Crystal record: HgMg5S3Se3 (P3m1)

HgMg5S3Se3 was built from HgZn5S3Se3 (P3m1; itself made from ZnS by substitution) by replacing Zn by Mg.

Method
We optimised the atoms and lattice with plane-wave HSE06 in our DFT code, keeping the symmetry. We then ran G0W0@r2SCAN (VASP) on the result. For comparison we relaxed it with r2SCAN (our DFT code).

Computing times, on virtual CPUs of a shared AMD EPYC server
Method | k-points | One run
HSE06 (our DFT code) | 4×4×1 | 86 s on 1 CPU
r2SCAN (our DFT code) | 8×8×2 | 78 s on 1 CPU
r2SCAN+D3(BJ) (VASP) | 8×8×2 | not given
DD-RSH-CAM (VASP) | 5×5×1 | not given
G0W0@r2SCAN (VASP) | 4×4×1 | not given
evGW0@r2SCAN (VASP) | 3×3×1 | not given
One run is the wall time to compute the 12-atom cell from scratch, at fixed geometry with those k-points, plus any analysis of its bands, orbitals and charges, which differs between methods. One run of DD-RSH-CAM (VASP) leaves out the run for its permittivity. Semilocal runs correct the energies, forces and stresses of HSE06 (our DFT code) for a coarse k-mesh, and a single run's time leaves them out.

The G0W0@r2SCAN gap is rough, as its basis and k-mesh aren't fully converged. Spin-orbit coupling is left out of the properties listed below, though the crystal holds Hg. The formation energy's elemental references include the S8 molecule. The HSE06 k-mesh is coarse, which can put its gap about 0.05 eV off.

Structure
Trigonal, P3m1 (No. 156), with a = 4.139 Å, c = 20.243 Å
S 1b (1/3, 2/3, 0.2940), 1c (2/3, 1/3, 0.4649), 1a (0, 0, 0.6210)
Mg 1a (0, 0, 0.0014), 1b (1/3, 2/3, 0.1730), 1a (0, 0, 0.4998), 1b (1/3, 2/3, 0.6575), 1c (2/3, 1/3, 0.8294)
Se 1a (0, 0, 0.1287), 1b (1/3, 2/3, 0.7848), 1c (2/3, 1/3, 0.9568)
Hg 1c (2/3, 1/3, 0.3386)

Stability
At 0 K, HSE06 finds no imaginary vibration at the zone centre, though PBEsol in our DFT code finds a vibration that is very soft or unstable.

Properties
Property | Method and value
Band gap (eV) | HSE06 gives 2.24, G0W0@r2SCAN gives 2.52, r2SCAN gives 1.67
Formation energy (eV/atom) | HSE06 gives −1.263, r2SCAN gives −1.318
Volume per atom (Å³) | HSE06 gives 25.03, r2SCAN gives 25.00
Harmonic-mean electron mass (m_e) | r2SCAN gives 0.252
Harmonic-mean hole mass (m_e) | r2SCAN gives 0.51

In HSE06 the gap is direct. The self-consistent evGW0@r2SCAN in the program VASP gives a band gap of 2.61 eV.